Relaxed structures: In8Te2Se3S3

In In8Te2Se3S3, every In atom was replaced by Al or Ga. Each began in the structure of In8Te2Se3S3, and the atoms and the lattice relaxed within its symmetry.

In8Te2Se3S3 (P3m1), relaxed in PBE+D3(BJ) (GPAW):
{"group": "P3m1", "cell": {"a": 4.042, "c": 32.947}, "sites": [["In", "1b", "1/3", "2/3", 0.2009], ["In", "1b", "1/3", "2/3", 0.2856], ["In", "1b", "1/3", "2/3", 0.7128], ["In", "1b", "1/3", "2/3", 0.7975], ["In", "1c", "2/3", "1/3", 0.0518], ["In", "1c", "2/3", "1/3", 0.4514], ["In", "1c", "2/3", "1/3", 0.5355], ["In", "1c", "2/3", "1/3", 0.9675], ["S", "1a", 0, 0, 0.0845], ["S", "1c", "2/3", "1/3", 0.1682], ["S", "1c", "2/3", "1/3", 0.8305], ["Se", "1a", 0, 0, 0.4127], ["Se", "1c", "2/3", "1/3", 0.3243], ["Se", "1c", "2/3", "1/3", 0.6739], ["Te", "1a", 0, 0, 0.5823], ["Te", "1a", 0, 0, 0.9208]]}

Al8Te2Se3S3 (P3m1), relaxed in PBE+D3(BJ) (GPAW):
{"group": "P3m1", "cell": {"a": 3.749, "c": 32.427}, "sites": [["Al", "1b", "1/3", "2/3", 0.2038], ["Al", "1b", "1/3", "2/3", 0.2829], ["Al", "1b", "1/3", "2/3", 0.7157], ["Al", "1b", "1/3", "2/3", 0.7947], ["Al", "1c", "2/3", "1/3", 0.0488], ["Al", "1c", "2/3", "1/3", 0.4541], ["Al", "1c", "2/3", "1/3", 0.5329], ["Al", "1c", "2/3", "1/3", 0.9699], ["S", "1a", 0, 0, 0.0788], ["S", "1c", "2/3", "1/3", 0.1738], ["S", "1c", "2/3", "1/3", 0.8248], ["Se", "1a", 0, 0, 0.4182], ["Se", "1c", "2/3", "1/3", 0.3189], ["Se", "1c", "2/3", "1/3", 0.6797], ["Te", "1a", 0, 0, 0.5774], ["Te", "1a", 0, 0, 0.9255]]}

Ga8Te2Se3S3 (P3m1), relaxed in PBE+D3(BJ) (GPAW):
{"group": "P3m1", "cell": {"a": 3.799, "c": 31.632}, "sites": [["Ga", "1b", "1/3", "2/3", 0.2048], ["Ga", "1b", "1/3", "2/3", 0.2825], ["Ga", "1b", "1/3", "2/3", 0.7161], ["Ga", "1b", "1/3", "2/3", 0.7938], ["Ga", "1c", "2/3", "1/3", 0.0473], ["Ga", "1c", "2/3", "1/3", 0.4555], ["Ga", "1c", "2/3", "1/3", 0.5326], ["Ga", "1c", "2/3", "1/3", 0.9699], ["S", "1a", 0, 0, 0.079], ["S", "1c", "2/3", "1/3", 0.1733], ["S", "1c", "2/3", "1/3", 0.8256], ["Se", "1a", 0, 0, 0.4183], ["Se", "1c", "2/3", "1/3", 0.3197], ["Se", "1c", "2/3", "1/3", 0.679], ["Te", "1a", 0, 0, 0.5774], ["Te", "1a", 0, 0, 0.9253]]}
